Relaxed structures: Ta5Mn4Rh

Films of Ta5Mn4Rh were cut with (110) or (101) faces. Each has the bulk's composition, and bare surfaces. Indices refer to the conventional cell of the ordered crystal (P4/mmm). On the cubic axes of the simpler crystal in which Mn and Rh aren't told apart, (110) is of the type {110} and (101) is of the type {510}. The in-plane lattice was held at the bulk's, and all atoms relaxed.

Ta5Mn4Rh (P4/mmm), relaxed in r2SCAN:
{"group": "P4/mmm", "cell": {"a": 3.039, "c": 15.671}, "sites": [["Mn", "2h", 0.5, 0.5, 0.0972], ["Mn", "2h", 0.5, 0.5, 0.2928], ["Rh", "1d", 0.5, 0.5, 0.5], ["Ta", "1a", 0, 0, 0], ["Ta", "2g", 0, 0, 0.1942], ["Ta", "2g", 0, 0, 0.3879]]}

Ta5Mn4Rh (P4/mmm), relaxed in PBEsol:
{"group": "P4/mmm", "cell": {"a": 3.005, "c": 15.734}, "sites": [["Mn", "2h", 0.5, 0.5, 0.0964], ["Mn", "2h", 0.5, 0.5, 0.2901], ["Rh", "1d", 0.5, 0.5, 0.5], ["Ta", "1a", 0, 0, 0], ["Ta", "2g", 0, 0, 0.1932], ["Ta", "2g", 0, 0, 0.3865]]}

The (110) surface of Ta5Mn4Rh (P4/mmm), 8.5 Å film, relaxed in r2SCAN:
40
Lattice="15.6699 0 0 0 4.2976 0 0 0 19.3752" pbc="T T F"
Ta 6.099 2.149 6.367
Ta 9.57 2.149 6.367
Rh 7.835 0 6.546
Ta 0 2.149 6.483
Ta 3.106 2.149 6.457
Ta 12.564 2.149 6.457
Mn 1.556 0 6.635
Mn 4.677 0 6.628
Mn 10.993 0 6.628
Mn 14.113 0 6.635
Ta 6.14 0 8.547
Ta 9.53 0 8.547
Ta 0 0 8.594
Ta 3.081 0 8.591
Ta 12.589 0 8.591
Mn 1.564 2.149 8.606
Mn 4.702 2.149 8.59
Rh 7.835 2.149 8.597
Mn 10.967 2.149 8.59
Mn 14.106 2.149 8.606
Mn 1.564 0 10.769
Mn 4.702 0 10.785
Rh 7.835 0 10.778
Mn 10.967 0 10.785
Mn 14.106 0 10.769
Ta 0 2.149 10.781
Ta 3.081 2.149 10.784
Ta 6.14 2.149 10.828
Ta 9.53 2.149 10.828
Ta 12.589 2.149 10.784
Mn 1.556 2.149 12.74
Mn 4.677 2.149 12.747
Mn 10.993 2.149 12.747
Mn 14.113 2.149 12.74
Rh 7.835 2.149 12.829
Ta 0 0 12.893
Ta 3.106 0 12.919
Ta 12.564 0 12.919
Ta 6.099 0 13.009
Ta 9.57 0 13.009

The (110) surface of Ta5Mn4Rh (P4/mmm), 8.5 Å film, relaxed in PBEsol:
40
Lattice="15.7335 0 0 0 4.2501 0 0 0 19.3752" pbc="T T F"
Ta 6.107 2.125 6.407
Ta 9.626 2.125 6.407
Ta 0 2.125 6.501
Ta 3.104 2.125 6.475
Ta 12.63 2.125 6.475
Mn 4.676 0 6.642
Rh 7.867 0 6.592
Mn 11.057 0 6.642
Mn 1.557 0 6.657
Mn 14.176 0 6.657
Ta 0 0 8.606
Ta 3.086 0 8.6
Ta 6.149 0 8.559
Ta 9.585 0 8.559
Ta 12.648 0 8.6
Mn 1.562 2.125 8.616
Mn 4.697 2.125 8.594
Rh 7.867 2.125 8.631
Mn 11.036 2.125 8.594
Mn 14.171 2.125 8.616
Rh 7.867 0 10.744
Mn 1.562 0 10.759
Mn 4.697 0 10.782
Mn 11.036 0 10.782
Mn 14.171 0 10.759
Ta 0 2.125 10.77
Ta 3.086 2.125 10.775
Ta 6.149 2.125 10.816
Ta 9.585 2.125 10.816
Ta 12.648 2.125 10.775
Mn 1.557 2.125 12.718
Mn 4.676 2.125 12.734
Mn 11.057 2.125 12.734
Mn 14.176 2.125 12.718
Rh 7.867 2.125 12.783
Ta 0 0 12.874
Ta 3.104 0 12.9
Ta 12.63 0 12.9
Ta 6.107 0 12.968
Ta 9.626 0 12.968

The (101) surface of Ta5Mn4Rh (P4/mmm), 11.8 Å film, spin-polarized, relaxed in r2SCAN:
40
Lattice="15.9617 0 0 0 3.0389 0 0 0 24.2388" pbc="T T F"
Mn 1.275 1.519 6.208
Ta 9.519 0 6.717
Mn 4.277 1.519 6.708
Ta 12.298 0 7.141
Ta 15.351 0 7.624
Rh 7.518 1.519 7.799
Ta 2.446 0 8.154
Mn 10.641 1.519 8.348
Ta 5.453 0 8.729
Mn 13.615 1.519 8.83
Mn 0.638 1.519 9.345
Ta 8.816 0 9.573
Mn 3.668 1.519 9.938
Ta 11.862 0 10.115
Ta 14.825 0 10.614
Rh 6.589 1.519 10.603
Ta 1.856 0 11.134
Mn 10.129 1.519 11.321
Ta 4.813 0 11.873
Mn 13.079 1.519 11.872
Ta 8.339 0 12.366
Mn 0.074 1.519 12.367
Mn 3.023 1.519 12.918
Ta 11.296 0 13.105
Ta 14.289 0 13.624
Rh 6.563 1.519 13.636
Ta 1.29 0 14.124
Mn 9.484 1.519 14.301
Ta 4.337 0 14.666
Mn 12.514 1.519 14.894
Mn 15.499 1.519 15.409
Ta 7.699 0 15.51
Mn 2.512 1.519 15.891
Ta 10.707 0 16.085
Rh 5.635 1.519 16.44
Ta 13.764 0 16.615
Ta 0.854 0 17.097
Ta 3.633 0 17.522
Mn 8.876 1.519 17.53
Mn 11.878 1.519 18.031

The (101) surface of Ta5Mn4Rh (P4/mmm), 11.8 Å film, spin-polarized, relaxed in PBEsol:
40
Lattice="16.018 0 0 0 3.0053 0 0 0 24.2388" pbc="T T F"
Mn 1.281 1.503 6.482
Ta 9.755 0 6.633
Ta 12.485 0 7.164
Mn 4.291 1.503 7.302
Ta 15.491 0 7.671
Rh 7.738 1.503 7.708
Ta 2.547 0 8.243
Mn 10.758 1.503 8.332
Ta 5.589 0 8.64
Mn 13.73 1.503 8.866
Mn 0.699 1.503 9.44
Ta 8.908 0 9.466
Ta 11.923 0 10.102
Mn 3.763 1.503 10.05
Ta 14.915 0 10.634
Rh 6.902 1.503 10.637
Ta 1.912 0 11.201
Mn 10.067 1.503 11.269
Ta 4.908 0 11.751
Mn 13.106 1.503 11.843
Mn 0.093 1.503 12.396
Ta 8.291 0 12.488
Ta 11.287 0 13.038
Mn 3.132 1.503 12.97
Ta 14.302 0 13.604
Rh 6.297 1.503 13.602
Ta 1.276 0 14.137
Mn 9.436 1.503 14.189
Ta 4.291 0 14.773
Mn 12.5 1.503 14.799
Mn 15.487 1.503 15.373
Ta 7.61 0 15.599
Mn 2.441 1.503 15.907
Ta 10.652 0 15.996
Rh 5.461 1.503 16.53
Ta 13.726 0 16.567
Mn 8.908 1.503 16.937
Ta 0.714 0 17.074
Ta 3.444 0 17.606
Mn 11.918 1.503 17.757
